Relaxed structures: SnSi3C4

In SnSi3C4, every Sn atom was replaced by Ge or Pb. Each began in the structure of SnSi3C4, and the atoms and the lattice relaxed within its symmetry.

GeSi3C4 (Amm2), relaxed in PBEsol (VASP):
{"group": "Amm2", "cell": {"a": 3.119, "b": 6.239, "c": 8.817}, "sites": [["C", "2a", 0, 0, 0.4934], ["C", "2a", 0, 0, 0.9999], ["C", "4e", 0.5, 0.2436, 0.2533], ["Ge", "2b", 0.5, 0, 0.6247], ["Si", "2b", 0.5, 0, 0.1254], ["Si", "4d", 0, 0.2493, 0.3749]]}

GeSi3C4 (Amm2), held on the lattice of SnSi3C4, relaxed in PBEsol (VASP):
{"group": "Amm2", "cell": {"a": 3.2, "b": 6.417, "c": 9.074}, "sites": [["C", "2a", 0, 0, 0.4933], ["C", "2a", 0, 0, 0.9999], ["C", "4e", 0.5, 0.2434, 0.2533], ["Ge", "2b", 0.5, 0, 0.6246], ["Si", "2b", 0.5, 0, 0.1256], ["Si", "4d", 0, 0.2489, 0.375]]}
